Relaxed structures from a DFT study of W on Pb's site in Pb2ZrTiO6 (R3m)

They can include metastable forms and reference structures, such as a clean host or a free molecule. Learned potentials proposed many of the starting structures, and made any amorphous part.

A periodic cell (O36Pb11Ti6WZr6, charge -3, net moment 1 μB), relaxed in HSE06:
60
Lattice="5.7339 -6.621 -4.7477 -2.867 8.2762 -4.7477 5.7339 6.621 4.7477" pbc="T T T"
O 4.237 2.551 -7.597
Ti 2.82 1.638 -6.217
O 5.546 -1.616 -5.375
O 4.345 0.905 -5.421
O 2.932 3.326 -5.31
O 4.408 5.741 -5.307
O 7.21 5.834 -5.346
O 1.475 5.88 -5.243
Pb 5.59 3.328 -4.841
Zr 5.807 -0.045 -3.968
Zr 2.777 4.93 -3.86
Zr 8.528 4.99 -3.887
O 4.066 -0.736 -3.043
O 5.579 1.781 -3.018
O 4.433 4.196 -2.95
O 8.71 6.76 -2.892
O 1.546 8.965 -2.909
O 7.314 9.103 -2.862
O 7.136 -0.873 -2.78
O 1.295 4.089 -2.815
O 7.088 4.154 -2.818
O 3.002 6.564 -2.666
O 4.309 9.165 -2.616
Pb 6.005 -3.458 -2.518
Pb 8.863 1.641 -2.501
Pb 5.502 6.382 -2.485
Pb -0.076 6.693 -2.452
W 4.009 0.977 -1.851
Ti 2.962 -1.615 -1.589
Ti 5.734 3.21 -1.553
Ti 8.67 -1.669 -1.531
Ti 0.073 3.285 -1.517
Ti 2.883 8.311 -1.472
O 8.705 0.005 -0.6
O 2.582 0.118 -0.569
O 9.891 2.587 -0.587
O 4.023 2.675 -0.622
O 1.417 7.421 -0.586
O 4.332 12.21 -0.56
O 5.524 5.061 -0.549
O 7.222 7.463 -0.497
O 2.779 9.88 -0.491
O 7.063 2.446 -0.447
O 4.261 7.532 -0.444
O 1.183 2.577 -0.333
Pb 5.931 -0.122 -0.161
Pb 8.701 4.747 -0.174
Pb 3.077 4.96 -0.123
Pb 5.54 10.088 -0.131
Pb 0.112 0.078 -0.035
Zr 2.966 1.649 0.843
Zr 8.605 1.578 0.891
Zr 5.824 6.658 0.863
O 8.641 3.392 1.805
O 4.163 5.783 1.828
O 4.309 10.662 1.809
O 2.824 3.414 1.893
O 7.08 5.569 1.936
O 5.588 8.317 2.026
Pb 5.978 3.43 2.268

A periodic cell (O36Pb11Ti6WZr6, charge -4), relaxed in HSE06:
60
Lattice="5.7339 -6.621 -4.7477 -2.867 8.2762 -4.7477 5.7339 6.621 4.7477" pbc="T T T"
O 4.235 2.546 -7.633
Ti 2.845 1.617 -6.225
O 4.352 0.898 -5.417
O 5.588 -1.622 -5.327
O 2.967 3.32 -5.321
O 1.355 5.741 -5.252
O 4.393 5.763 -5.326
O 7.205 5.797 -5.334
Pb 5.585 3.318 -4.92
Zr 2.801 4.971 -3.878
Zr 8.531 4.977 -3.861
Zr 5.777 -0.038 -3.837
O 3.966 -0.751 -3.078
O 5.502 1.883 -3.075
O 4.448 4.255 -2.967
O 8.646 6.761 -2.88
O 7.297 9.138 -2.865
O 7.249 -0.894 -2.845
O 1.328 4.078 -2.811
O 7.085 4.141 -2.781
O 2.927 6.583 -2.677
O 1.484 8.999 -2.75
Pb 6.049 -3.556 -2.606
Pb 8.926 1.66 -2.51
Pb 5.51 6.334 -2.481
O 4.321 9.196 -2.509
Pb 0.047 6.701 -2.352
W 4.064 0.937 -1.803
Ti 3.011 -1.55 -1.587
Ti 5.688 3.139 -1.559
Ti 8.663 -1.686 -1.545
Ti 0.089 3.313 -1.509
Ti 2.883 8.335 -1.439
O 3.98 2.747 -0.721
O 8.788 0.004 -0.626
O 2.512 0.082 -0.639
O 9.887 2.6 -0.575
O 5.57 5.021 -0.571
O 4.32 12.237 -0.574
O 1.402 7.414 -0.517
O 7.226 7.474 -0.499
O 7.074 2.54 -0.448
O 4.232 7.455 -0.417
O 2.776 9.851 -0.401
Pb 5.925 -0.026 -0.252
O 1.189 2.56 -0.338
Pb 8.647 4.691 -0.19
Pb 5.6 10.22 -0.19
Pb 3.034 5.022 -0.108
Pb 0.084 0.07 -0.042
Zr 3.035 1.6 0.783
Zr 5.828 6.662 0.847
Zr 8.555 1.553 0.895
O 8.622 3.382 1.811
O 4.228 5.71 1.825
O 4.331 10.681 1.835
O 2.832 3.377 1.874
O 7.072 5.551 1.925
O 5.581 8.284 2.053
Pb 5.946 3.498 2.264

A periodic cell (O36Pb11Ti6WZr6, charge +2), relaxed in HSE06:
60
Lattice="5.7339 -6.621 -4.7477 -2.867 8.2762 -4.7477 5.7339 6.621 4.7477" pbc="T T T"
O 4.255 2.283 -7.598
Ti 2.963 1.666 -6.236
O 2.7 3.317 -5.375
O 5.676 -1.692 -5.292
O 4.23 0.774 -5.252
Pb 3.271 -1.677 -5.191
O 4.311 5.86 -5.223
O 7.189 5.944 -5.218
O 1.383 5.987 -5.13
Pb 0.241 3.107 -5.048
Pb 5.947 3.152 -4.745
Pb 8.55 8.168 -4.711
Zr 2.913 5.03 -3.986
Zr 8.709 4.94 -3.913
Zr 5.706 0.038 -3.79
O 1.454 8.887 -2.961
O 4.283 -1.174 -2.855
O 7.207 -0.984 -2.852
O 1.39 3.997 -2.859
O 7.192 8.872 -2.927
O 2.557 1.213 -2.845
O 5.8 1.736 -2.776
O 6.968 4.138 -2.803
O 4.2 8.937 -2.802
O 4.073 3.871 -2.682
O 2.797 6.588 -2.712
O 8.501 6.6 -2.741
Pb 5.868 -3.071 -2.645
Pb 8.918 1.668 -2.607
Pb 5.975 6.583 -2.49
O 5.813 11.315 -2.48
Pb 0.21 6.643 -2.442
W 2.634 2.657 -1.966
Ti 2.915 -2.013 -1.681
Ti 0.072 3.255 -1.559
Ti 8.641 -1.619 -1.456
Ti 5.839 3.324 -1.469
Ti 2.939 8.28 -1.524
O 8.551 0.022 -0.586
O 4.085 2.411 -0.582
O 7.043 7.511 -0.583
O 5.61 4.961 -0.504
O 1.341 7.479 -0.513
O 2.694 9.908 -0.525
O 1.418 2.417 -0.362
O 9.95 2.532 -0.43
O 4.149 7.455 -0.385
O 4.34 12.474 -0.423
O 6.971 2.504 -0.324
Pb 3.092 5.367 -0.076
Pb 5.804 0.027 -0.043
Zr 8.621 1.583 0.793
Zr 6.022 6.592 0.967
Zr 2.873 1.78 1.067
O 4.277 5.713 1.893
O 7.207 5.39 1.981
O 5.532 8.27 2.006
O 4.244 10.63 2.028
O 2.924 3.337 2.139
Pb 5.697 3.487 2.25

A periodic cell (O36Pb11Ti6WZr6, charge +1, net moment 3 μB), relaxed in HSE06:
60
Lattice="5.7339 -6.621 -4.7477 -2.867 8.2762 -4.7477 5.7339 6.621 4.7477" pbc="T T T"
O 4.22 2.408 -7.646
Pb 2.752 4.836 -7.208
Ti 2.878 1.616 -6.236
O 4.352 0.913 -5.38
O 2.825 3.341 -5.391
O 7.278 5.929 -5.359
O 5.533 -1.668 -5.285
O 1.511 5.938 -5.3
O 4.471 5.669 -5.145
Pb 5.619 3.241 -4.889
Pb 3.004 -1.584 -4.844
Pb 2.914 8.016 -4.705
Zr 5.928 -0.107 -3.974
Zr 8.502 4.991 -3.878
Zr 2.807 4.778 -3.82
O 3.097 -3.128 -2.864
O 4.134 -0.464 -2.946
O 5.822 1.677 -2.874
O 6.867 4.233 -2.929
O 1.456 8.843 -2.939
O 7.225 9.094 -2.897
O 7.208 -1.028 -2.785
O 4.073 3.463 -2.841
O 1.183 4.181 -2.845
O 3.054 6.543 -2.83
O 8.576 6.717 -2.85
O 4.209 9.08 -2.847
Pb 8.85 1.634 -2.477
Pb -0.021 6.698 -2.517
Pb 5.701 6.747 -2.457
W 3.953 1.409 -2.087
Ti 2.818 -1.692 -1.526
Ti 8.539 -1.692 -1.46
Ti 0.077 3.265 -1.455
Ti 5.845 3.372 -1.521
Ti 2.889 8.326 -1.49
O 2.94 0.207 -0.8
O 5.559 5.039 -0.653
O 10.018 2.444 -0.574
O 1.487 7.377 -0.591
O 2.743 9.952 -0.609
O 8.591 -0.01 -0.534
O 7.167 2.643 -0.527
O 7.205 7.431 -0.547
O 4.302 7.583 -0.524
O 4.428 12.459 -0.479
O 1.335 2.612 -0.389
O 4.294 2.592 -0.443
Pb 3.109 4.943 -0.094
Pb 11.348 0.023 -0.036
Pb 5.594 9.927 0.027
Zr 2.84 1.66 0.87
Zr 8.559 1.691 0.85
Zr 5.848 6.639 0.894
O 4.226 5.781 1.811
O 4.186 10.607 1.834
O 7.179 5.575 1.894
O 5.655 8.364 1.925
O 3.033 3.328 1.993
Pb 5.567 3.416 2.251

A periodic cell (O36Pb11Ti6WZr6, charge +4), relaxed in DD-RSH-CAM:
60
Lattice="5.7339 -6.621 -4.7477 -2.867 8.2762 -4.7477 5.7339 6.621 4.7477" pbc="T T T"
O 4.212 2.337 -7.59
Ti 2.898 1.735 -6.23
O 5.71 -1.758 -5.267
O 4.242 0.712 -5.311
O 2.736 3.279 -5.322
O 7.177 5.865 -5.253
O 4.295 5.849 -5.235
O 1.362 5.878 -5.189
Pb 3.034 -1.388 -4.955
Pb 5.983 3.201 -4.766
Pb 8.526 8.124 -4.703
Zr 2.859 5.118 -4.027
Zr 8.72 4.923 -3.873
Zr 5.667 0.098 -3.759
O 4.263 -1.145 -2.854
O 7.179 -0.919 -2.852
O 2.868 1.258 -2.928
O 7.203 8.879 -2.861
O 1.416 8.977 -2.941
O 5.821 1.789 -2.794
O 1.546 3.821 -2.752
O 7.04 4.131 -2.804
O 2.766 6.646 -2.77
O 8.514 6.61 -2.824
O 4.173 8.967 -2.826
O 4.105 3.876 -2.741
Pb 5.796 -3.007 -2.602
Pb 8.863 1.487 -2.537
Pb 5.957 6.576 -2.438
Pb 0.087 6.706 -2.367
W 2.876 2.662 -2.011
Ti 2.847 -2.025 -1.692
Ti -0.177 3.321 -1.473
Ti 5.971 3.335 -1.47
Ti 2.931 8.257 -1.509
Ti 8.637 -1.66 -1.433
O 8.598 -0.006 -0.556
O 1.573 2.392 -0.628
O 4.115 2.364 -0.606
O 7.09 7.425 -0.552
O 10.061 2.445 -0.452
O 5.671 4.911 -0.531
O 1.357 7.443 -0.511
O 2.714 9.897 -0.539
O 4.297 12.419 -0.497
O 7.077 2.462 -0.385
O 4.154 7.425 -0.443
Pb 5.925 9.661 -0.101
Pb 5.772 0.095 0.01
Pb 2.906 5.351 -0.021
Zr 8.62 1.54 0.856
Zr 5.889 6.551 0.968
Zr 2.804 1.79 1.092
O 4.182 5.783 1.906
O 5.583 8.297 1.913
O 7.232 5.483 1.958
O 4.403 10.672 1.991
O 8.627 3.119 2.136
O 2.874 3.403 2.068
Pb 5.709 3.363 2.327

A periodic cell (O36Pb11Ti6WZr6, charge +3, net moment 1 μB), relaxed in DD-RSH-CAM:
60
Lattice="5.7339 -6.621 -4.7477 -2.867 8.2762 -4.7477 5.7339 6.621 4.7477" pbc="T T T"
O 4.142 2.544 -7.708
Pb 3.026 4.878 -7.14
Ti 2.973 1.611 -6.26
O 4.475 0.87 -5.526
O 2.816 3.274 -5.29
O 1.446 5.84 -5.324
O 4.317 5.755 -5.298
O 7.1 5.763 -5.305
O 5.813 -1.761 -5.208
Pb 0.369 3.147 -4.792
Pb 5.888 3.503 -4.785
Pb 2.955 8.187 -4.754
Pb 8.472 8.3 -4.706
Zr 5.759 0.254 -3.956
Zr 2.965 4.908 -3.775
Zr 8.734 4.887 -3.836
O 3.77 0.755 -3.033
O 0.52 1.567 -2.962
O 2.973 -3.1 -2.901
O 7.083 -0.838 -2.881
O 6.122 1.877 -2.868
O 1.339 4.184 -2.872
O 2.894 6.738 -2.87
O 8.646 6.698 -2.928
O 7.19 8.971 -2.865
O 4.472 4.097 -2.757
O 7.166 4.279 -2.782
O 1.443 9.008 -2.834
O 4.156 9.184 -2.843
Pb 6.023 6.616 -2.545
Pb 0.197 6.717 -2.522
Pb 2.719 11.364 -2.474
Pb 8.529 1.627 -2.411
W 2.249 0.909 -2.199
Ti 8.609 -1.653 -1.461
Ti 5.665 3.249 -1.51
Ti -0.011 3.393 -1.487
Ti 2.959 8.268 -1.501
Ti 2.786 -1.972 -1.416
O 1.675 2.282 -0.859
O 2.764 -0.094 -0.617
O 7.378 2.608 -0.576
O 7.298 7.347 -0.64
O 1.491 7.362 -0.56
O 8.521 -0.034 -0.512
O 10.247 2.354 -0.51
O 5.926 4.904 -0.455
O 4.329 7.487 -0.518
O 2.724 9.877 -0.545
O 4.355 12.165 -0.544
O 4.536 2.423 -0.414
Pb 8.34 4.817 -0.369
Pb 2.631 5.013 0.005
Zr 2.898 1.665 0.834
Zr 5.579 6.483 0.769
Zr 8.626 1.696 0.887
O 2.785 3.39 1.849
O 4.143 5.753 1.898
O 7.25 5.823 2.038
O 4.394 10.547 2.007

A periodic cell (O36Pb11Ti6WZr6, charge +2, net moment 2 μB), relaxed in DD-RSH-CAM:
60
Lattice="5.7339 -6.621 -4.7477 -2.867 8.2762 -4.7477 5.7339 6.621 4.7477" pbc="T T T"
O 4.219 2.36 -7.63
Ti 2.891 1.691 -6.261
O 2.7 3.304 -5.418
O 5.627 -1.647 -5.326
O 4.299 0.855 -5.299
O 7.207 5.844 -5.306
O 4.378 5.726 -5.212
O 1.38 5.797 -5.235
Pb 0.023 3.705 -5.085
Pb 2.875 -1.544 -4.88
Pb 5.849 3.152 -4.786
Pb 2.86 8.278 -4.687
Zr 5.723 -0.026 -3.856
Zr 8.605 4.923 -3.866
Zr 2.88 5 -3.915
O 4.234 -0.995 -2.879
O 7.292 -0.849 -2.856
O 5.916 1.704 -2.885
O 3.985 3.57 -2.868
O 6.951 4.146 -2.901
O 8.577 6.638 -2.871
O 7.201 8.935 -2.9
O 1.439 8.964 -2.947
O 4.189 9.033 -2.853
O 2.909 6.653 -2.819
O 0.725 1.622 -2.67
O 1.495 3.962 -2.75
Pb 5.472 -3.265 -2.493
Pb 8.448 1.394 -2.461
Pb 5.92 6.63 -2.445
Pb 0.069 6.814 -2.414
W 2.57 2.361 -2.064
Ti 2.801 -1.441 -1.603
Ti 5.743 3.263 -1.496
Ti -0.146 3.422 -1.503
Ti 2.979 8.275 -1.454
Ti 8.575 -1.747 -1.44
O 2.711 0.25 -0.889
O 4.14 2.448 -0.679
O 8.564 -0.034 -0.582
O 10.079 2.451 -0.562
O 5.632 4.885 -0.636
O 7.247 7.286 -0.616
O 1.438 7.475 -0.572
O 2.805 9.927 -0.59
O 4.346 12.428 -0.575
O 7.067 2.468 -0.517
O 1.469 2.672 -0.471
O 4.329 7.534 -0.46
Pb 11.405 -0.048 -0.034
Pb 3.028 5.097 0.04
Zr 8.584 1.627 0.852
Zr 2.831 1.715 0.927
Zr 5.864 6.753 0.904
O 7.254 5.504 1.773
O 4.438 10.616 1.845
O 2.986 3.439 1.924
O 4.325 5.867 1.873
O 8.741 3.242 2.005
Pb 5.728 3.445 2.32

A periodic cell (O36Pb11Ti6WZr6), relaxed in DD-RSH-CAM:
60
Lattice="5.7339 -6.621 -4.7477 -2.867 8.2762 -4.7477 5.7339 6.621 4.7477" pbc="T T T"
O 4.236 2.376 -7.623
Pb 2.69 4.748 -7.204
Ti 2.861 1.602 -6.233
O 4.301 0.867 -5.397
O 2.824 3.326 -5.375
O 7.29 5.919 -5.372
O 5.53 -1.673 -5.275
O -1.289 5.907 -5.265
O 1.516 5.96 -5.301
O 4.498 5.681 -5.127
Pb 5.654 3.26 -4.891
Pb 2.87 8.073 -4.825
Zr 5.952 -0.142 -3.976
Zr 8.48 4.967 -3.879
Zr 2.799 4.819 -3.814
O 5.806 1.714 -3.033
O 1.48 8.888 -2.974
O 3.122 -3.102 -2.881
O 6.902 4.216 -2.942
O 8.522 6.74 -2.88
O 7.284 9.177 -2.912
O 4.244 -0.364 -2.842
O 4.111 3.537 -2.833
O 1.197 4.143 -2.838
O 4.23 9.063 -2.786
O 7.238 -0.948 -2.722
O 3.045 6.479 -2.71
Pb 8.88 1.58 -2.459
Pb -0.046 6.735 -2.483
Pb 5.68 6.614 -2.422
W 4.069 1.481 -2.05
Ti 5.761 3.189 -1.568
Ti 2.826 -1.653 -1.549
Ti 8.533 -1.724 -1.476
Ti 0.074 3.258 -1.459
Ti 2.899 8.307 -1.514
O 3.024 0.277 -0.791
O 9.969 2.523 -0.59
O 5.522 5.081 -0.623
O 1.429 7.42 -0.623
O 7.152 7.471 -0.575
O 2.741 9.963 -0.632
O 8.68 -0.004 -0.517
O 7.172 2.554 -0.476
O 4.248 7.588 -0.481
O 1.276 2.57 -0.377
O 4.148 2.658 -0.438
Pb 8.725 4.827 -0.154
Pb 3.208 5.004 -0.176
Pb 11.311 -0.022 -0.017
Pb 5.588 9.895 0.057
Zr 8.512 1.636 0.848
Zr 2.807 1.668 0.879
Zr 5.879 6.615 0.895
O 4.261 5.774 1.822
O 4.207 10.648 1.818
O 7.26 5.62 1.871
O 5.622 8.372 1.923
O 3.027 3.335 2.028
Pb 5.528 3.381 2.271

A periodic cell (O36Pb11Ti6WZr6, charge -1, net moment 1 μB), relaxed in DD-RSH-CAM:
60
Lattice="5.7339 -6.621 -4.7477 -2.867 8.2762 -4.7477 5.7339 6.621 4.7477" pbc="T T T"
O 4.255 2.378 -7.632
Pb 2.7 4.755 -7.205
Ti 2.861 1.61 -6.241
O 4.309 0.853 -5.416
O 2.838 3.326 -5.38
O 7.303 5.928 -5.378
O 5.56 -1.665 -5.289
O 1.51 5.951 -5.313
O 4.524 5.667 -5.105
Pb 3.037 -1.662 -4.821
Pb 5.634 3.247 -4.843
Zr 5.944 -0.118 -3.954
Zr 8.506 4.975 -3.886
Zr 2.831 4.838 -3.802
O 5.825 1.714 -3.022
O 6.916 4.249 -2.954
O 1.496 8.882 -2.996
O 3.113 -3.13 -2.88
O 4.165 -0.503 -2.947
O 4.142 3.573 -2.854
O 8.537 6.746 -2.892
O 7.303 9.174 -2.911
O 1.223 4.135 -2.839
O 4.257 9.082 -2.757
O 7.201 -0.946 -2.683
O 3.09 6.432 -2.619
Pb 5.673 6.615 -2.454
Pb -0.013 6.773 -2.474
Pb 8.887 1.598 -2.447
W 4.056 1.375 -2.01
Ti 5.788 3.245 -1.556
Ti 2.826 -1.677 -1.54
Ti 8.546 -1.73 -1.477
Ti 0.082 3.27 -1.451
Ti 2.92 8.313 -1.507
O 2.933 0.187 -0.802
O 9.994 2.509 -0.588
O 5.5 5.12 -0.637
O 1.429 7.428 -0.629
O 7.175 7.466 -0.566
O 2.74 9.967 -0.634
O 8.701 0 -0.522
O 7.164 2.527 -0.467
O 4.26 7.634 -0.45
O 4.429 12.468 -0.529
O 1.279 2.574 -0.361
O 4.127 2.715 -0.428
Pb 5.76 -0.131 -0.168
Pb 3.183 4.953 -0.226
Pb 11.34 -0.001 -0.017
Pb 5.617 9.899 0.063
Zr 8.52 1.649 0.847
Zr 2.839 1.681 0.869
Zr 5.844 6.614 0.89
O 4.241 5.77 1.823
O 4.221 10.633 1.81
O 7.205 5.578 1.863
O 5.636 8.364 1.934
O 3.002 3.329 2.047
Pb 5.555 3.388 2.276

A periodic cell (O36Pb11Ti6WZr6, charge -2, net moment 2 μB), relaxed in DD-RSH-CAM:
60
Lattice="5.7339 -6.621 -4.7477 -2.867 8.2762 -4.7477 5.7339 6.621 4.7477" pbc="T T T"
O 4.251 2.548 -7.61
Ti 2.813 1.635 -6.209
O 5.581 -1.614 -5.351
O 4.323 0.89 -5.41
O 4.405 5.732 -5.364
O 2.929 3.32 -5.317
O 7.181 5.806 -5.342
O 1.492 5.872 -5.26
Pb 3.004 -1.811 -4.859
Pb 5.553 3.365 -4.807
Zr 5.826 -0.02 -3.963
Zr 8.53 5.007 -3.879
Zr 2.745 4.912 -3.845
O 4.109 -0.776 -3.033
O 5.552 1.808 -2.92
O 4.426 4.237 -2.947
O 8.684 6.756 -2.887
O 1.54 8.978 -2.893
O 7.296 9.09 -2.86
O 7.179 -0.865 -2.831
O 1.251 4.096 -2.831
O 7.049 4.102 -2.814
O 2.95 6.583 -2.708
O 4.293 9.126 -2.666
Pb 5.998 -3.433 -2.473
Pb 8.851 1.673 -2.471
Pb 5.413 6.504 -2.466
Pb -0.066 6.723 -2.43
W 3.977 0.94 -1.856
Ti 2.93 -1.649 -1.586
Ti 8.69 -1.661 -1.542
Ti 0.071 3.292 -1.49
Ti 5.79 3.336 -1.542
Ti 2.867 8.324 -1.489
O 8.701 0 -0.623
O 4.169 2.634 -0.645
O 9.916 2.568 -0.585
O 5.608 4.987 -0.592
O 1.407 7.441 -0.58
O 2.611 0.097 -0.539
O 7.035 2.485 -0.537
O 4.271 7.455 -0.517
O 7.212 7.461 -0.507
O 2.82 9.862 -0.492
O 4.288 12.222 -0.548
O 1.233 2.581 -0.381
Pb 5.923 -0.182 -0.162
Pb 3.039 4.955 -0.073
Pb 5.523 10.049 -0.051
Pb 0.148 0.08 -0.002
Zr 2.975 1.654 0.843
Zr 8.624 1.571 0.894
Zr 5.834 6.666 0.873
O 2.842 3.431 1.844
O 8.584 3.369 1.793
O 4.199 5.755 1.809
O 4.276 10.669 1.833
O 7.103 5.58 1.916
O 5.572 8.333 1.979
Pb 5.966 3.397 2.294

A periodic cell (O36Pb11Ti6WZr6, charge -3, net moment 1 μB), relaxed in DD-RSH-CAM:
60
Lattice="5.7339 -6.621 -4.7477 -2.867 8.2762 -4.7477 5.7339 6.621 4.7477" pbc="T T T"
O 4.232 2.555 -7.606
Ti 2.813 1.638 -6.222
O 5.555 -1.617 -5.371
O 4.334 0.896 -5.432
O 7.208 5.83 -5.363
O 2.939 3.323 -5.316
O 4.412 5.744 -5.329
O 1.483 5.876 -5.249
Pb 5.581 3.328 -4.8
Zr 5.821 -0.048 -3.968
Zr 2.756 4.926 -3.855
Zr 8.523 5.004 -3.888
O 4.094 -0.747 -3.03
O 5.569 1.769 -3.008
O 4.421 4.206 -2.947
O 8.701 6.77 -2.901
O 1.546 8.972 -2.904
O 7.313 9.101 -2.868
O 7.155 -0.865 -2.793
O 1.281 4.09 -2.82
O 7.074 4.17 -2.848
O 2.984 6.568 -2.682
O 4.3 9.153 -2.633
Pb 6.013 -3.454 -2.479
Pb 8.859 1.642 -2.469
Pb 5.474 6.405 -2.468
Pb -0.082 6.699 -2.43
W 3.994 0.979 -1.856
Ti 2.935 -1.654 -1.591
Ti 5.757 3.255 -1.556
Ti 8.676 -1.668 -1.538
Ti 0.072 3.285 -1.513
Ti 2.878 8.313 -1.477
O 8.711 0 -0.612
O 2.616 0.11 -0.552
O 9.905 2.586 -0.59
O 4.055 2.651 -0.603
O 5.53 5.081 -0.553
O 1.407 7.428 -0.594
O 4.314 12.197 -0.572
O 7.084 2.433 -0.473
O 4.254 7.522 -0.467
O 7.218 7.474 -0.502
O 2.796 9.874 -0.499
O 1.189 2.573 -0.352
Pb 5.934 -0.134 -0.155
Pb 8.724 4.752 -0.139
Pb 3.098 4.94 -0.102
Pb 5.512 10.069 -0.095
Pb 0.131 0.1 -0.012
Zr 8.596 1.57 0.889
Zr 2.973 1.65 0.853
Zr 5.829 6.665 0.865
O 8.625 3.379 1.79
O 4.173 5.777 1.821
O 4.299 10.675 1.809
O 2.828 3.422 1.881
O 7.088 5.571 1.923
O 5.576 8.333 2.008
Pb 5.961 3.425 2.283

A periodic cell (O36Pb11Ti6WZr6, charge +2), relaxed in DD-RSH-CAM:
60
Lattice="5.7339 -6.621 -4.7477 -2.867 8.2762 -4.7477 5.7339 6.621 4.7477" pbc="T T T"
O 4.234 2.315 -7.58
Ti 2.973 1.663 -6.227
O 5.659 -1.705 -5.292
O 4.24 0.75 -5.277
O 2.712 3.278 -5.339
Pb 3.303 -1.707 -5.18
O 4.311 5.838 -5.231
O 1.387 5.88 -5.197
O 7.192 5.921 -5.247
Pb 0.288 3.11 -5.057
Pb 5.953 3.157 -4.728
Pb 8.539 8.169 -4.663
Zr 2.912 5.029 -3.976
Zr 8.715 4.925 -3.909
Zr 5.707 0.044 -3.775
O 4.281 -1.171 -2.856
O 1.429 8.921 -2.943
O 7.179 8.888 -2.907
O 7.194 -0.973 -2.838
O 2.58 1.243 -2.846
O 5.783 1.757 -2.804
O 1.396 4.009 -2.838
O 6.962 4.142 -2.797
O 2.768 6.625 -2.769
O 8.501 6.617 -2.783
O 4.166 8.956 -2.815
O 4.076 3.896 -2.665
Pb 5.87 -3.042 -2.593
Pb 8.949 1.661 -2.585
Pb 5.989 6.566 -2.457
Pb 0.21 6.65 -2.405
W 2.643 2.671 -1.964
Ti 2.911 -2.032 -1.707
Ti 0.083 3.248 -1.569
Ti 5.836 3.321 -1.466
Ti 2.929 8.287 -1.517
Ti 8.632 -1.63 -1.445
O 8.559 -0.007 -0.564
O 4.082 2.435 -0.571
O 7.059 7.492 -0.584
O 9.948 2.49 -0.471
O 5.628 4.955 -0.495
O 1.339 7.457 -0.525
O 2.687 9.885 -0.507
O 4.337 12.395 -0.465
O 1.419 2.435 -0.374
O 6.971 2.474 -0.366
O 4.143 7.442 -0.434
Pb 5.778 0.053 0.013
Pb 3.112 5.377 -0.044
Zr 8.611 1.566 0.784
Zr 6.038 6.588 0.975
Zr 2.856 1.806 1.074
O 4.275 5.747 1.892
O 7.207 5.424 2.022
O 5.551 8.298 1.963
O 4.242 10.637 2.038
O 2.912 3.378 2.111
O 8.652 3.072 2.178
Pb 5.705 3.498 2.293

A periodic cell (O36Pb11Ti6WZr6, net moment 2 μB), relaxed in DD-RSH-CAM:
60
Lattice="5.7339 -6.621 -4.7477 -2.867 8.2762 -4.7477 5.7339 6.621 4.7477" pbc="T T T"
O 4.221 2.385 -7.644
Pb 2.7 4.797 -7.185
Ti 2.877 1.616 -6.252
O 4.32 0.876 -5.406
O 2.833 3.329 -5.383
O 7.275 5.912 -5.383
O 5.559 -1.675 -5.29
O 1.497 5.917 -5.312
O 4.46 5.702 -5.146
Pb 3.021 -1.628 -4.808
Pb 5.666 3.245 -4.845
Pb 2.898 7.992 -4.677
Zr 5.952 -0.132 -3.961
Zr 8.507 5.001 -3.89
Zr 2.802 4.764 -3.816
O 5.823 1.686 -2.968
O 6.89 4.269 -2.982
O 3.094 -3.121 -2.874
O 4.184 -0.488 -2.939
O 8.523 6.747 -2.874
O 1.453 8.869 -2.947
O 7.262 9.151 -2.905
O 7.245 -0.983 -2.758
O 4.111 3.51 -2.849
O 1.2 4.132 -2.844
O 3.005 6.544 -2.847
O 4.197 9.056 -2.843
Pb -0.019 6.73 -2.478
Pb 8.837 1.625 -2.425
Pb 5.744 6.667 -2.408
W 3.988 1.429 -2.083
Ti 2.825 -1.665 -1.527
Ti 8.53 -1.705 -1.467
Ti 5.838 3.309 -1.542
Ti 2.889 8.326 -1.491
Ti 0.071 3.259 -1.447
O 2.989 0.19 -0.784
O 10.013 2.461 -0.578
O 5.532 5.118 -0.622
O 1.444 7.408 -0.625
O 7.185 7.461 -0.566
O 2.75 9.96 -0.628
O 8.637 -0.01 -0.527
O 7.219 2.573 -0.513
O 4.261 7.597 -0.516
O 4.417 12.489 -0.519
O 1.303 2.562 -0.391
O 4.191 2.629 -0.429
Pb 3.185 4.925 -0.113
Pb 11.329 0.032 -0.017
Pb 5.572 9.909 0.06
Zr 2.829 1.672 0.869
Zr 8.518 1.675 0.853
Zr 5.848 6.634 0.897
O 4.252 5.754 1.815
O 4.198 10.635 1.819
O 7.223 5.618 1.874
O 5.631 8.379 1.916
O 3.013 3.336 2.004
Pb 5.545 3.421 2.265

A periodic cell (O36Pb11Ti6WZr6, charge +1, net moment 3 μB), relaxed in DD-RSH-CAM:
60
Lattice="5.7339 -6.621 -4.7477 -2.867 8.2762 -4.7477 5.7339 6.621 4.7477" pbc="T T T"
O 4.232 2.405 -7.658
Pb 2.738 4.839 -7.155
Ti 2.874 1.618 -6.255
O 4.329 0.899 -5.397
O 2.845 3.327 -5.395
O 7.246 5.877 -5.37
O 5.58 -1.662 -5.286
O 1.479 5.901 -5.318
O 4.435 5.695 -5.198
Pb 3.03 -1.563 -4.805
Pb 5.594 3.23 -4.823
Pb 2.9 8.013 -4.688
Zr 5.945 -0.106 -3.95
Zr 8.49 4.997 -3.866
Zr 2.794 4.773 -3.81
O 4.157 -0.514 -2.97
O 3.065 -3.137 -2.861
O 4.121 3.513 -2.876
O 6.896 4.172 -2.908
O 2.998 6.553 -2.869
O 8.551 6.739 -2.872
O 1.473 8.887 -2.932
O 4.225 9.033 -2.856
O 7.235 9.11 -2.905
O 7.262 -0.995 -2.802
O 5.785 1.662 -2.846
O 1.188 4.141 -2.847
Pb -0.011 6.707 -2.472
Pb 8.858 1.64 -2.444
Pb 5.675 6.796 -2.41
W 3.898 1.397 -2.132
Ti 2.806 -1.701 -1.524
Ti 8.538 -1.692 -1.457
Ti 5.867 3.395 -1.487
Ti 2.876 8.339 -1.49
Ti 0.08 3.272 -1.443
O 2.971 0.177 -0.796
O 10.013 2.456 -0.575
O 5.596 5.016 -0.63
O 1.449 7.423 -0.598
O 7.192 7.443 -0.572
O 4.29 7.544 -0.559
O 2.792 9.941 -0.606
O 8.613 -0.015 -0.541
O 4.299 2.569 -0.501
O 7.176 2.631 -0.523
O 4.392 12.461 -0.512
O 1.339 2.572 -0.419
Pb 11.358 0.034 -0.012
Pb 3.116 4.926 -0.042
Pb 5.563 9.95 0.051
Zr 2.845 1.66 0.858
Zr 8.551 1.699 0.855
Zr 5.859 6.658 0.909
O 4.268 5.76 1.806
O 4.201 10.644 1.827
O 3.035 3.354 1.932
O 7.216 5.618 1.883
O 5.624 8.379 1.919
Pb 5.553 3.422 2.274
